Relaxed structures: Ni2GeSi

Films of Ni2GeSi with (010) faces were cut to different thicknesses. Each has the bulk's composition, and bare surfaces. Indices refer to the conventional cell of the ordered crystal (Pmc21). The in-plane lattice was held at the bulk's, and all atoms relaxed.

The (010) surface of Ni2GeSi (Pmc21), 5.6 Å film, relaxed in PBEsol (VASP):
8
Lattice="5.1777 0 0 0 3.4244 0 0 0 17.8897" pbc="T T F"
Ni 2.728 0 6.905
Ge 4.29 1.712 6.951
Si 0.872 0 8.133
Ni 2.465 1.712 8.631
Ni 5.054 1.712 9.259
Si 3.461 0 9.757
Ge 1.701 1.712 10.939
Ni 0.14 0 10.984

The (010) surface of Ni2GeSi (Pmc21), 11.2 Å film, relaxed in PBEsol (VASP):
16
Lattice="5.1777 0 0 0 3.4244 0 0 0 23.5142" pbc="T T F"
Ni 2.75 0 6.857
Ge 4.324 1.712 6.968
Si 0.918 0 8.103
Ni 2.524 1.712 8.626
Ni 5.079 1.712 9.286
Si 3.517 0 9.828
Ge 1.609 1.712 10.845
Ni 5.167 0 11.395
Ni 2.578 0 12.119
Ge 4.198 1.712 12.67
Si 0.929 0 13.687
Ni 2.49 1.712 14.228
Ni 5.113 1.712 14.888
Si 3.506 0 15.412
Ge 1.735 1.712 16.546
Ni 0.161 0 16.657
